Crystal record: W5NbRh2 (P-4m2)

W5NbRh2 was derived from Ta5NbRh2 (P-4m2) by replacing Ta by W.

The geometry is from r2SCAN (our DFT code, 500 eV cutoff) under symmetry constraints. Single-point runs followed with the hybrid HSE06 (our DFT code) and the hybrid HSE12+SOC (our DFT code). Values from PBEsol (our DFT code) follow a separate relaxation.

Computing times, on virtual CPUs of a shared AMD EPYC server
Method | k-points | One run
r2SCAN (our DFT code) | 7×7×8 | 59 s on 1 CPU
r2SCAN (VASP) | 7×7×8 | not given
PBEsol (our DFT code) | 7×7×8 | 42 s on 1 CPU
r2SCAN+SOC (our DFT code) | 7×7×8 | 53 s on 2 CPUs
r2SCAN-L (VASP) | 7×7×8 | not given
HSE06 (our DFT code) | 6×6×7 | 75 s on 6 CPUs
HSE12+SOC (our DFT code) | 6×6×7 | 3.5 min on 16 CPUs
PBEsol+DMFT (w2dynamics) | 8×8×8 | not given
One run is the wall time to compute the 8-atom cell from scratch, at fixed geometry with those k-points, plus any analysis of its bands, orbitals and charges, which differs between methods. DMFT's k-points and times are for primitive cells, which can have fewer atoms, and one run covers its bands and all the iterations of its loop.

HSE06 tends to make a metal's bands too wide and its moments too large, so a GGA is often nearer to measurement. HSE12+SOC tends to make a metal's bands too wide and its moments too large, so a GGA is often nearer to measurement. HSE12 is a refit of the screened hybrid HSE06, with more exact exchange. The density of states is a broadened average over interpolated bands, and can be 20% or more from the value at the Fermi level itself.

The crystal is tetragonal (P-4m2). Its primitive cell in extended XYZ format, in Å:
8
Lattice="5.0073 0 0 0 5.0073 0 0 0 4.9999" pbc="T T T"
Nb 0 0 2.5
Rh 2.504 0 3.701
Rh 0 2.504 1.299
W 0 0 0
W 2.504 1.251 1.208
W 1.251 2.504 3.792
W 2.504 3.757 1.208
W 3.757 2.504 3.792

Property | Method and value
Formation energy (eV/atom) | r2SCAN gives 0.028, PBEsol gives 0.004
Volume per atom (Å³) | r2SCAN gives 15.67, PBEsol gives 15.45
Bulk modulus (GPa) | PBEsol gives 296
Density of states at E_F (states/eV per atom) | r2SCAN gives 1.08, HSE06 gives 0.82, PBEsol gives 1.19, HSE12+SOC gives 0.67
Shear modulus (GPa) | PBEsol gives 121
Debye temperature from elasticity (K) | PBEsol gives 364
Highest phonon at Γ (cm⁻¹) | PBEsol gives 314

It has no band gap in r2SCAN, and the states at the Fermi level are mainly W d and Rh d. It has none in HSE06 or HSE12+SOC either. Dynamical mean-field theory (PBEsol+DMFT in w2dynamics; U = 3 eV and J = 0.48 eV on Nb d; U = 4.5 eV and J = 0.67 eV on Rh d) describes the paramagnet at 600 K. Such results depend on U and J. The paramagnet is a Fermi liquid. It has a mass enhancement of 1.1 and no large unscreened d moment.

At 0 K, PBEsol finds an imaginary vibration in a supercell of 64 atoms, which may only come from too few k-points. In r2SCAN it is unstable against its elements.